Relaxed structures: PtCu3Zn

Films of PtCu3Zn were cut with (001) or (100) faces. Each has the bulk's composition, and bare surfaces. Indices refer to the conventional cell of the ordered crystal (C2/m). On the tetragonal axes of the simpler crystal in which Cu and Zn aren't told apart, (001) is of the type {110} and (100) is of the type {110}. The in-plane lattice was held at the bulk's, and all atoms relaxed.

PtCu3Zn (C2/m), relaxed in PBEsol (VASP):
{"group": "C2/m", "cell": {"a": 8.193, "b": 3.714, "c": 8.255, "beta": 90.12}, "sites": [["Cu", "4i", 0.0544, 0, 0.642], ["Cu", "4i", 0.1467, 0.5, 0.4533], ["Cu", "4i", 0.147, 0, 0.948], ["Pt", "4i", 0.246, 0, 0.2512], ["Zn", "4i", 0.0489, 0.5, 0.1529]]}

PtCu3Zn (C2/m), relaxed in vdW-DF-C09 (SIESTA):
{"group": "C2/m", "cell": {"a": 8.205, "b": 3.719, "c": 8.228, "beta": 90.0}, "sites": [["Cu", "4i", 0.0544, 0, 0.6419], ["Cu", "4i", 0.1458, 0, 0.9475], ["Cu", "4i", 0.146, 0.5, 0.4528], ["Pt", "4i", 0.2458, 0, 0.2511], ["Zn", "4i", 0.0489, 0.5, 0.152]]}

The (001) surface of PtCu3Zn (C2/m), 16.5 Å film, relaxed in r2SCAN (VASP):
20
Lattice="4.5164 -0.0002 0 -1.5399 3.397 0 0 0 28.6522" pbc="T T F"
Cu 1.943 2.928 6.675
Zn -0.397 1.868 7.277
Pt 1.817 0.824 8.063
Cu 2.58 3.217 9.046
Cu 0.33 2.197 9.803
Cu 2.617 1.186 10.556
Cu 0.386 0.175 11.363
Pt 1.116 2.553 12.257
Zn 3.362 1.524 13.053
Cu 1.079 0.489 13.891
Cu 1.869 2.895 14.762
Zn -0.414 1.86 15.599
Pt 1.833 0.831 16.395
Cu 2.563 3.209 17.289
Cu 0.332 2.198 18.096
Cu 2.618 1.187 18.849
Cu 0.368 0.167 19.606
Pt 1.132 2.561 20.589
Zn 3.345 1.516 21.375
Cu 1.006 0.456 21.977

The (001) surface of PtCu3Zn (C2/m), 16.5 Å film, relaxed in PBEsol (VASP):
20
Lattice="4.4976 -0.0002 0 -1.5336 3.383 0 0 0 28.6522" pbc="T T F"
Cu 1.922 2.91 6.701
Zn -0.4 1.858 7.291
Pt 1.806 0.819 8.092
Cu 2.562 3.201 9.062
Cu 0.321 2.185 9.815
Cu 2.6 1.178 10.57
Cu 0.378 0.172 11.379
Pt 1.105 2.54 12.262
Zn 3.344 1.516 13.06
Cu 1.077 0.488 13.89
Cu 1.859 2.882 14.762
Zn -0.408 1.854 15.592
Pt 1.831 0.83 16.391
Cu 2.558 3.199 17.274
Cu 0.337 2.192 18.082
Cu 2.615 1.186 18.837
Cu 0.374 0.17 19.591
Pt 1.13 2.552 20.56
Zn 3.336 1.512 21.362
Cu 1.014 0.46 21.952

The (001) surface of PtCu3Zn (C2/m), 16.5 Å film, relaxed in vdW-DF-C09 (SIESTA):
20
Lattice="4.5045 0.0009 0 -1.5351 3.3863 0 0 0 28.6522" pbc="T T F"
Cu 1.924 2.913 6.693
Zn -0.401 1.859 7.318
Pt 1.811 0.821 8.113
Cu 2.567 3.205 9.072
Cu 0.321 2.186 9.831
Cu 2.612 1.184 10.583
Cu 0.38 0.172 11.384
Pt 1.113 2.546 12.27
Zn 3.352 1.52 13.073
Cu 1.071 0.486 13.885
Cu 1.87 2.889 14.767
Zn -0.411 1.855 15.579
Pt 1.829 0.829 16.383
Cu 2.561 3.202 17.269
Cu 0.33 2.191 18.069
Cu 2.621 1.188 18.822
Cu 0.374 0.17 19.58
Pt 1.131 2.554 20.539
Zn 3.342 1.515 21.334
Cu 1.018 0.461 21.959

The (100) surface of PtCu3Zn (C2/m), 8.2 Å film, relaxed in r2SCAN (VASP):
20
Lattice="3.7297 0 0 0 8.3064 0 0 0 20.3921" pbc="T T F"
Zn 1.865 1.128 6.635
Cu 0 5.312 6.694
Cu 0 7.857 7.321
Cu 1.865 3.764 7.369
Pt 0 2.082 8.039
Pt 1.865 6.251 8.114
Cu 1.865 0.403 9.03
Cu 0 4.505 9.014
Cu 1.865 2.932 9.783
Zn 0 6.983 9.813
Zn 0 1.308 10.579
Cu 1.865 5.359 10.609
Cu 0 3.786 11.378
Cu 1.865 7.888 11.362
Pt 1.865 2.04 12.278
Pt 0 6.209 12.353
Cu 1.865 4.527 13.024
Cu 0 0.434 13.071
Cu 0 2.979 13.698
Zn 1.865 7.163 13.757

The (100) surface of PtCu3Zn (C2/m), 8.2 Å film, relaxed in PBEsol (VASP):
20
Lattice="3.7144 0 0 0 8.2554 0 0 0 20.3921" pbc="T T F"
Zn 1.857 1.116 6.641
Cu 0 5.279 6.707
Cu 0 7.803 7.34
Cu 1.857 3.734 7.369
Pt 0 2.069 8.048
Pt 1.857 6.205 8.128
Cu 1.857 0.401 9.029
Cu 0 4.479 9.017
Cu 1.857 2.913 9.778
Zn 0 6.944 9.818
Zn 0 1.296 10.574
Cu 1.857 5.327 10.614
Cu 0 3.761 11.375
Cu 1.857 7.839 11.363
Pt 1.857 2.035 12.264
Pt 0 6.171 12.344
Cu 1.857 4.506 13.023
Cu 0 0.437 13.052
Cu 0 2.961 13.686
Zn 1.857 7.125 13.751

The (100) surface of PtCu3Zn (C2/m), 8.2 Å film, relaxed in vdW-DF-C09 (SIESTA):
20
Lattice="3.718 0 0 0 8.229 0 0 0 20.3921" pbc="T T F"
Zn 1.859 1.086 6.616
Cu 0 5.228 6.669
Cu 0 7.758 7.325
Cu 1.859 3.695 7.366
Pt 0 2.047 8.05
Pt 1.859 6.177 8.112
Cu 1.859 0.395 9.035
Cu 0 4.465 9.018
Cu 1.859 2.9 9.791
Zn 0 6.928 9.814
Zn 0 1.286 10.578
Cu 1.859 5.314 10.601
Cu 0 3.749 11.374
Cu 1.859 7.819 11.357
Pt 1.859 2.037 12.28
Pt 0 6.167 12.343
Cu 1.859 4.519 13.027
Cu 0 0.455 13.067
Cu 0 2.985 13.723
Zn 1.859 7.127 13.776
